CaLiBi (I4/mmm)

CaLiBi was derived from CaMgBi (I4/mmm) by replacing Mg by Li.

How was it computed?
We optimised the atoms and lattice with plane-wave r2SCAN in our DFT code, keeping the symmetry. For comparison we relaxed it with the hybrid HSE06 (our DFT code), PBEsol (our DFT code) and the machine-learned potential PET-OMAD-S.

Computing times, on virtual CPUs of a shared AMD EPYC server
Method | k-points | One run
r2SCAN (our DFT code) | 8×8×8 | 50 s on 1 CPU
PBEsol (our DFT code) | 8×8×8 | 31 s on 1 CPU
TPSS (VASP) | 8×8×8 | not given
HSE06 (our DFT code) | 7×7×7 | 39 s on 6 CPUs
HSE12+SOC (our DFT code) | 7×7×7 | 2.5 min on 16 CPUs
PET-OMAD-S | n/a | under 1 s on 1 CPU
One run is the wall time to compute the 6-atom cell from scratch, at fixed geometry with those k-points, plus any analysis of its bands, orbitals and charges, which differs between methods.

HSE06 tends to make a metal's bands too wide and its moments too large, so a GGA is often nearer to measurement. The density of states is a broadened average over interpolated bands, and can be 20% or more from the value at the Fermi level itself.

What does the calculation predict?
Formation energy (eV/atom): r2SCAN gives −0.808, HSE06 gives −0.777, PBEsol gives −0.712, PET-OMAD-S gives −0.714
Volume per atom (Å³): r2SCAN gives 27.88, HSE06 gives 27.84, PBEsol gives 26.90, PET-OMAD-S gives 26.77
Bulk modulus (GPa): HSE06 gives 33, PBEsol gives 33, PET-OMAD-S gives 31
Density of states at E_F (states/eV per atom): r2SCAN gives 0.18, HSE06 gives 0.18, PBEsol gives 0.30
Shear modulus (GPa): HSE06 gives 17, PBEsol gives 19, PET-OMAD-S gives 18
Debye temperature from elasticity (K): HSE06 gives 199, PBEsol gives 212, PET-OMAD-S gives 204

It has no band gap in r2SCAN, and the states at the Fermi level are mainly Bi p. It has none in HSE06 or HSE12+SOC either.

What has been measured?
A sample of this composition has been made, with a cell that fits Pnma (quoted by Freccero et al., 2023).

What is known of its stability?
At 0 K, r2SCAN finds no imaginary vibration at the zone centre.

Where are the atoms?
The crystal is tetragonal (I4/mmm). Its primitive cell in extended XYZ format, in Å:
6
Lattice="0 -4.5002 0 -4.5002 0 0 2.2501 -2.2501 -8.2597" pbc="T T T"
Li 0 -2.25 0
Li -2.25 0 0
Ca -2.25 -2.25 -5.377
Ca 0 -4.5 -2.883
Bi -2.25 -2.25 -2.05
Bi 0 -4.5 -6.21